Relaxed structures: MgHgZn2Te4

In MgHgZn2Te4, a fraction x of the Te atoms was replaced by Se. Every composition used one cell of 8 atoms with 4 of these sites, and the atoms and the lattice relaxed.

MgHgZn2Te4 (I-4), relaxed in LDA (CP2K):
{"group": "I-4", "cell": {"a": 6.256, "c": 12.356}, "sites": [["Hg", "2b", 0, 0, 0.5], ["Mg", "2d", 0, 0.5, 0.75], ["Te", "8g", 0.2258, 0.2479, 0.1261], ["Zn", "2a", 0, 0, 0], ["Zn", "2c", 0, 0.5, 0.25]]}

MgHgZn2Te3Se (P1), relaxed in PBEsol (our DFT code):
8
Lattice="-3.1085 3.0839 6.1013 3.0637 -3.0947 6.0841 3.1194 3.1056 -6.1068" pbc="T T T"
Se 4.645 1.417 -1.551
Te 1.417 1.511 1.53
Mg 2.996 -0.124 3.124
Zn 0.092 3.151 3.086
Te -1.577 1.692 4.52
Zn 2.995 -3.021 5.997
Hg 0.01 -0.029 6.085
Te 1.687 1.586 7.622

MgHgZn2Te3Se (P1), relaxed in r2SCAN (our DFT code):
8
Lattice="-3.1306 3.1111 6.1472 3.0879 -3.1143 6.1272 3.1383 3.122 -6.1488" pbc="T T T"
Se 4.691 1.427 -1.574
Te 1.424 1.514 1.548
Mg 3.02 -0.119 3.145
Zn 0.092 3.177 3.112
Te -1.594 1.703 4.552
Zn 3.016 -3.041 6.036
Hg 0.01 -0.028 6.138
Te 1.693 1.606 7.684

MgHgZn2Te2Se2 (P1), relaxed in PBEsol (our DFT code):
8
Lattice="-3.0621 3.06 6.0057 3.0099 -3.0174 5.9578 3.063 3.0183 -5.9842" pbc="T T T"
Se 4.578 1.393 -1.522
Zn 5.935 0.007 -0.026
Te 1.378 1.493 1.541
Mg 3.061 -0.192 2.98
Zn 0.021 3.198 3.001
Te -1.579 1.703 4.452
Hg 0.041 0.029 5.983
Se 1.643 1.573 7.485

MgHgZn2Te2Se2 (P1), relaxed in r2SCAN (our DFT code):
8
Lattice="-3.0754 3.0829 6.048 3.0329 -3.035 6.0022 3.0762 3.0357 -6.0238" pbc="T T T"
Se 4.617 1.399 -1.541
Zn 5.969 0.004 -0.021
Te 1.388 1.499 1.555
Mg 3.078 -0.184 3.004
Zn 0.021 3.222 3.023
Te -1.588 1.709 4.483
Hg 0.051 0.029 6.025
Se 1.652 1.599 7.554

MgHgZn2Te2Se2 (P1), relaxed in LDA (CP2K):
8
Lattice="-3.0402 3.0414 5.9678 2.9951 -2.9976 5.9229 3.0405 2.9979 -5.9456" pbc="T T T"
Se 4.544 1.374 -1.511
Zn 5.893 0.005 -0.024
Te 1.359 1.489 1.525
Mg 3.043 -0.179 2.962
Zn 0.015 3.177 2.984
Te -1.563 1.695 4.435
Hg 0.068 0.026 5.947
Se 1.64 1.561 7.439

MgHgZn2TeSe3 (P1), relaxed in PBEsol (our DFT code):
8
Lattice="-2.9812 3.01 5.8812 2.9802 -2.9599 5.8554 2.9863 2.965 -5.8559" pbc="T T T"
Se 4.49 1.361 -1.501
Te 1.342 1.445 1.513
Mg 3.098 -0.066 3.021
Zn -0.051 3.085 2.985
Se -1.518 1.673 4.369
Zn 2.915 2.952 5.795
Hg 0.032 0.067 5.858
Se 1.632 1.568 7.351

MgHgZn2TeSe3 (P1), relaxed in r2SCAN (our DFT code):
8
Lattice="-2.9966 3.0277 5.9158 3.0036 -2.98 5.8952 2.9986 2.9819 -5.8916" pbc="T T T"
Se 4.526 1.367 -1.515
Te 1.354 1.45 1.524
Mg 3.112 -0.066 3.038
Zn -0.053 3.101 3.005
Se -1.535 1.674 4.388
Zn 2.936 2.965 5.83
Hg 0.041 0.068 5.902
Se 1.646 1.586 7.41

MgHgZn2Se4 (I-4), relaxed in LDA (CP2K):
{"group": "I-4", "cell": {"a": 5.82, "c": 11.45}, "sites": [["Hg", "2b", 0, 0, 0.5], ["Mg", "2d", 0, 0.5, 0.75], ["Se", "8g", 0.2242, 0.2446, 0.1275], ["Zn", "2a", 0, 0, 0], ["Zn", "2c", 0, 0.5, 0.25]]}
